Relaxed structures: TaNbW2

In TaNbW2, every Nb atom was replaced by Ti, V or Mo. Each began in the structure of TaNbW2, and the atoms and the lattice relaxed within its symmetry.

TaNbW2 (P4/mmm), relaxed in r2SCAN (our DFT code):
{"group": "P4/mmm", "cell": {"a": 4.566, "c": 3.223}, "sites": [["Nb", "1d", 0.5, 0.5, 0.5], ["Ta", "1b", 0, 0, 0.5], ["W", "2f", 0, 0.5, 0]]}

TaNbW2 (P4/mmm), relaxed in vdW-DF-cx (SIESTA):
{"group": "P4/mmm", "cell": {"a": 4.549, "c": 3.213}, "sites": [["Nb", "1d", 0.5, 0.5, 0.5], ["Ta", "1b", 0, 0, 0.5], ["W", "2f", 0, 0.5, 0]]}

TaTiW2 (P4/mmm), relaxed in vdW-DF-cx (SIESTA):
{"group": "P4/mmm", "cell": {"a": 4.511, "c": 3.183}, "sites": [["Ta", "1b", 0, 0, 0.5], ["Ti", "1d", 0.5, 0.5, 0.5], ["W", "2f", 0, 0.5, 0]]}

TaVW2 (P4/mmm), relaxed in PBE (GPAW):
{"group": "P4/mmm", "cell": {"a": 4.479, "c": 3.181}, "sites": [["Ta", "1b", 0, 0, 0.5], ["V", "1d", 0.5, 0.5, 0.5], ["W", "2f", 0, 0.5, 0]]}

TaVW2 (P4/mmm), relaxed in r2SCAN (our DFT code):
{"group": "P4/mmm", "cell": {"a": 4.453, "c": 3.165}, "sites": [["Ta", "1b", 0, 0, 0.5], ["V", "1d", 0.5, 0.5, 0.5], ["W", "2f", 0, 0.5, 0]]}

TaVW2 (P4/mmm), relaxed in vdW-DF-cx (SIESTA):
{"group": "P4/mmm", "cell": {"a": 4.444, "c": 3.154}, "sites": [["Ta", "1b", 0, 0, 0.5], ["V", "1d", 0.5, 0.5, 0.5], ["W", "2f", 0, 0.5, 0]]}

TaMoW2 (P4/mmm), relaxed in vdW-DF-cx (SIESTA):
{"group": "P4/mmm", "cell": {"a": 4.501, "c": 3.186}, "sites": [["Mo", "1d", 0.5, 0.5, 0.5], ["Ta", "1b", 0, 0, 0.5], ["W", "2f", 0, 0.5, 0]]}

TaVW2 (P4/mmm), held on the lattice of TaNbW2, relaxed in PBEsol (our DFT code):
{"group": "P4/mmm", "cell": {"a": 4.537, "c": 3.203}, "sites": [["Ta", "1b", 0, 0, 0.5], ["V", "1d", 0.5, 0.5, 0.5], ["W", "2f", 0, 0.5, 0]]}

TaVW2 (P4/mmm), held on the lattice of TaNbW2, relaxed in PBE (GPAW):
{"group": "P4/mmm", "cell": {"a": 4.583, "c": 3.237}, "sites": [["Ta", "1b", 0, 0, 0.5], ["V", "1d", 0.5, 0.5, 0.5], ["W", "2f", 0, 0.5, 0]]}

TaVW2 (P4/mmm), held on the lattice of TaNbW2, relaxed in r2SCAN (our DFT code):
{"group": "P4/mmm", "cell": {"a": 4.566, "c": 3.223}, "sites": [["Ta", "1b", 0, 0, 0.5], ["V", "1d", 0.5, 0.5, 0.5], ["W", "2f", 0, 0.5, 0]]}

TaVW2 (P4/mmm), held on the lattice of TaNbW2, relaxed in vdW-DF-cx (SIESTA):
{"group": "P4/mmm", "cell": {"a": 4.548, "c": 3.214}, "sites": [["Ta", "1b", 0, 0, 0.5], ["V", "1d", 0.5, 0.5, 0.5], ["W", "2f", 0, 0.5, 0]]}
